Relaxed structures: WMoC2O2

A uniaxial stress strained WMoC2O2 along [010]. Positive strain is tensile. Indices refer to the conventional cell of the ordered crystal (Cm). The atoms and the rest of the lattice relaxed, so that the only stress is the imposed one.

WMoC2O2 (Cm), -1% uniaxial strain along [010], relaxed in PBE+D3(BJ) (GPAW):
{"group": "Cm", "cell": {"a": 12.387, "b": 2.779, "c": 3.753, "beta": 90.06}, "sites": [["C", "2a", 0.1562, 0, 0.8553], ["C", "2a", 0.3445, 0.5, 0.3432], ["Mo", "2a", 0.1746, 0.5, 0.4409], ["O", "2a", 0.0829, 0, 0.1301], ["O", "2a", 0.4169, 0.5, 0.6313], ["W", "2a", 0.3248, 0, 0.9331]]}

WMoC2O2 (Cm), +1% uniaxial strain along [010], relaxed in PBE+D3(BJ) (GPAW):
{"group": "Cm", "cell": {"a": 12.44, "b": 2.835, "c": 3.722, "beta": 90.2}, "sites": [["C", "2a", 0.1565, 0, 0.8556], ["C", "2a", 0.3438, 0.5, 0.341], ["Mo", "2a", 0.1751, 0.5, 0.442], ["O", "2a", 0.0838, 0, 0.1327], ["O", "2a", 0.4161, 0.5, 0.6325], ["W", "2a", 0.3247, 0, 0.9301]]}

WMoC2O2 (Cm), +2% uniaxial strain along [010], relaxed in PBE+D3(BJ) (GPAW):
{"group": "Cm", "cell": {"a": 12.462, "b": 2.863, "c": 3.707, "beta": 90.26}, "sites": [["C", "2a", 0.1567, 0, 0.8557], ["C", "2a", 0.3435, 0.5, 0.3402], ["Mo", "2a", 0.1753, 0.5, 0.4424], ["O", "2a", 0.0841, 0, 0.1338], ["O", "2a", 0.4157, 0.5, 0.633], ["W", "2a", 0.3247, 0, 0.9289]]}

WMoC2O2 (Cm), +2% uniaxial strain along [010], other dimensions held, relaxed in PBE+D3(BJ) (GPAW):
{"group": "Cm", "cell": {"a": 12.413, "b": 2.863, "c": 3.737, "beta": 90.17}, "sites": [["C", "2a", 0.1568, 0, 0.8557], ["C", "2a", 0.3434, 0.5, 0.3389], ["Mo", "2a", 0.175, 0.5, 0.4449], ["O", "2a", 0.0846, 0, 0.1336], ["O", "2a", 0.4153, 0.5, 0.6308], ["W", "2a", 0.325, 0, 0.9301]]}
